Computed properties of CsKScBiSe4 (P2/m)

CsKScBiSe4 was modelled from K2ScBiTe4 (P2/m) by replacing 50% of the K by Cs in an ordered pattern, then replacing Te by Se.

How was it computed?
r2SCAN: meta-GGA DFT (our DFT code), gave the structure
HSE06: hybrid DFT (our DFT code), at the r2SCAN geometry
PBEsol: plane-wave DFT (our DFT code), relaxed for itself
PET-OMAD-S: machine-learned potential, relaxed for itself

Computing times, on virtual CPUs of a shared AMD EPYC server
Method | k-points | One run
r2SCAN (our DFT code) | 3×6×3 | 49 s on 1 CPU
PBEsol (our DFT code) | 3×6×3 | 27 s on 1 CPU
r2SCAN+D3(BJ) (our DFT code) | 3×6×3 | 25 s on 1 CPU
LMBJ (VASP) | 3×6×3 | not given
DD-RSH-CAM (VASP) | 2×3×2 | not given
HSE06 (our DFT code) | 2×3×2 | 43 s on 1 CPU
PET-OMAD-S | n/a | under 1 s on 1 CPU
One run is the wall time to compute the 8-atom cell from scratch, at fixed geometry with those k-points, plus any analysis of its bands, orbitals and charges, which differs between methods. One run of DD-RSH-CAM (VASP) leaves out the run for its permittivity.

Spin-orbit coupling is left out of the properties listed below, though the crystal holds Bi.

What does the calculation predict?
Property | r2SCAN | HSE06 | PBEsol | PET-OMAD-S
Band gap (eV) | 1.95 | 2.22 | 1.59 | n/a
Formation energy (eV/atom) | −1.377 | n/a | −1.194 | −1.195
Volume per atom (Å³) | 30.20 | n/a | 29.18 | 29.10
Mean static permittivity | 20.8 | n/a | 20.2 | n/a
Bulk modulus (GPa) | n/a | n/a | 39 | 38
Harmonic-mean electron mass (m_e) | 0.409 | n/a | n/a | n/a

In r2SCAN the gap is indirect; the valence edge is mainly Se p; the conduction edge is mainly Bi p.

What is known of its stability?
At 0 K, r2SCAN finds no imaginary vibration at the zone centre.

Where are the atoms?
Monoclinic, P2/m (No. 10), with a = 7.316 Å, b = 4.148 Å, c = 8.301 Å, β = 106.5°
Cs 1a (0, 0, 0)
K 1e (1/2, 1/2, 0)
Sc 1g (1/2, 0, 1/2)
Se 2m (0.255, 0, 0.699), 2n (0.291, 1/2, 0.314)
Bi 1f (0, 1/2, 1/2)

Cs has 6 Se at 3.52 to 3.53 Å; K has 6 Se at 3.35 to 3.37 Å; Sc has 6 Se at 2.76 to 2.77 Å.